Relaxed structures: SrFe2P4

In SrFe2P4, one Fe atom in 8 was replaced by Cu or Zn. All runs used one cell of 28 atoms, in which the atoms and the lattice relaxed.

SrFe2P4 (I4/mmm), relaxed in r2SCAN:
{"group": "I4/mmm", "cell": {"a": 6.602, "c": 5.321}, "sites": [["Fe", "4d", 0, 0.5, 0.25], ["P", "8j", 0, 0.2466, 0.5], ["Sr", "2a", 0, 0, 0]]}

SrFe2P4 (I4/mmm), relaxed in PBEsol:
{"group": "I4/mmm", "cell": {"a": 6.571, "c": 5.285}, "sites": [["Fe", "4d", 0, 0.5, 0.25], ["P", "8j", 0, 0.2458, 0.5], ["Sr", "2a", 0, 0, 0]]}

SrFe2P4 (I4/mmm), relaxed in r2SCAN+rVV10:
{"group": "I4/mmm", "cell": {"a": 6.585, "c": 5.307}, "sites": [["Fe", "4d", 0, 0.5, 0.25], ["P", "8j", 0, 0.2464, 0.5], ["Sr", "2a", 0, 0, 0]]}

SrFe2P4 (I4/mmm), relaxed in HSE06:
{"group": "I4/mmm", "cell": {"a": 6.55, "c": 5.294}, "sites": [["Fe", "4d", 0, 0.5, 0.25], ["P", "8j", 0, 0.2469, 0.5], ["Sr", "2a", 0, 0, 0]]}

Cu substituting for Fe in SrFe2P4 (I4/mmm), 1 in 8, relaxed in r2SCAN:
{"group": "I-42m", "cell": {"a": 9.365, "c": 10.681}, "sites": [["Cu", "2b", 0, 0, 0.5], ["Fe", "2a", 0, 0, 0], ["Fe", "4c", 0, 0.5, 0], ["Fe", "4d", 0, 0.5, 0.25], ["Fe", "4e", 0, 0, 0.2476], ["P", "8i", 0.1267, 0.1267, 0.1243], ["P", "8i", 0.1326, 0.1326, 0.6363], ["P", "16j", 0.1255, 0.3724, 0.1257], ["Sr", "8i", 0.2453, 0.2453, 0.3778]]}

Cu substituting for Fe in SrFe2P4 (I4/mmm), 1 in 8, relaxed in PBEsol:
{"group": "I-42m", "cell": {"a": 9.321, "c": 10.602}, "sites": [["Cu", "2b", 0, 0, 0.5], ["Fe", "2a", 0, 0, 0], ["Fe", "4c", 0, 0.5, 0], ["Fe", "4d", 0, 0.5, 0.25], ["Fe", "4e", 0, 0, 0.2482], ["P", "8i", 0.1271, 0.1271, 0.1245], ["P", "8i", 0.1328, 0.1328, 0.6359], ["P", "16j", 0.1258, 0.372, 0.1256], ["Sr", "8i", 0.2457, 0.2457, 0.3776]]}

Cu substituting for Fe in SrFe2P4 (I4/mmm), 1 in 8, relaxed in r2SCAN+rVV10:
{"group": "I-42m", "cell": {"a": 9.34, "c": 10.651}, "sites": [["Cu", "2b", 0, 0, 0.5], ["Fe", "2a", 0, 0, 0], ["Fe", "4c", 0, 0.5, 0], ["Fe", "4d", 0, 0.5, 0.25], ["Fe", "4e", 0, 0, 0.2477], ["P", "8i", 0.1269, 0.1269, 0.1243], ["P", "8i", 0.1325, 0.1325, 0.6362], ["P", "16j", 0.1256, 0.3723, 0.1256], ["Sr", "8i", 0.2453, 0.2453, 0.3777]]}

Cu substituting for Fe in SrFe2P4 (I4/mmm), 1 in 8, relaxed in HSE06:
{"group": "I-42m", "cell": {"a": 9.328, "c": 10.618}, "sites": [["Cu", "2b", 0, 0, 0.5], ["Fe", "2a", 0, 0, 0], ["Fe", "4c", 0, 0.5, 0], ["Fe", "4d", 0, 0.5, 0.25], ["Fe", "4e", 0, 0, 0.2486], ["P", "8i", 0.1264, 0.1264, 0.1235], ["P", "8i", 0.1337, 0.1337, 0.6395], ["P", "16j", 0.1239, 0.3716, 0.1257], ["Sr", "8i", 0.2447, 0.2447, 0.3787]]}

Zn substituting for Fe in SrFe2P4 (I4/mmm), 1 in 8, spin-polarized, relaxed in r2SCAN:
{"group": "I-42m", "cell": {"a": 9.462, "c": 10.747}, "sites": [["Fe", "2a", 0, 0, 0], ["Fe", "4c", 0, 0.5, 0], ["Fe", "4d", 0, 0.5, 0.25], ["Fe", "4e", 0, 0, 0.2427], ["P", "8i", 0.1288, 0.1288, 0.1222], ["P", "8i", 0.1346, 0.1346, 0.6392], ["P", "16j", 0.1264, 0.3695, 0.1251], ["Sr", "8i", 0.245, 0.245, 0.3778], ["Zn", "2b", 0, 0, 0.5]]}

Zn substituting for Fe in SrFe2P4 (I4/mmm), 1 in 8, spin-polarized, relaxed in PBEsol:
{"group": "I-42m", "cell": {"a": 9.353, "c": 10.624}, "sites": [["Fe", "2a", 0, 0, 0], ["Fe", "4c", 0, 0.5, 0], ["Fe", "4d", 0, 0.5, 0.25], ["Fe", "4e", 0, 0, 0.2493], ["P", "8i", 0.1264, 0.1264, 0.1249], ["P", "8i", 0.136, 0.136, 0.6396], ["P", "16j", 0.1238, 0.3708, 0.1258], ["Sr", "8i", 0.2471, 0.2471, 0.3787], ["Zn", "2b", 0, 0, 0.5]]}

Zn substituting for Fe in SrFe2P4 (I4/mmm), 1 in 8, spin-polarized, relaxed in r2SCAN+rVV10:
{"group": "I-42m", "cell": {"a": 9.42, "c": 10.714}, "sites": [["Fe", "2a", 0, 0, 0], ["Fe", "4c", 0, 0.5, 0], ["Fe", "4d", 0, 0.5, 0.25], ["Fe", "4e", 0, 0, 0.2432], ["P", "8i", 0.1286, 0.1286, 0.1224], ["P", "8i", 0.1346, 0.1346, 0.6392], ["P", "16j", 0.1259, 0.3702, 0.1253], ["Sr", "8i", 0.2451, 0.2451, 0.3779], ["Zn", "2b", 0, 0, 0.5]]}

Zn substituting for Fe in SrFe2P4 (I4/mmm), 1 in 8, spin-polarized, relaxed in HSE06 (doubtful):
{"group": "I-42m", "cell": {"a": 9.609, "c": 11.14}, "sites": [["Fe", "2a", 0, 0, 0], ["Fe", "4c", 0, 0.5, 0], ["Fe", "4d", 0, 0.5, 0.25], ["Fe", "4e", 0, 0, 0.2341], ["P", "8i", 0.1353, 0.1353, 0.6357], ["P", "8i", 0.1359, 0.1359, 0.1199], ["P", "16j", 0.1316, 0.3678, 0.6192], ["Sr", "8i", 0.2466, 0.2466, 0.8745], ["Zn", "2b", 0, 0, 0.5]]}
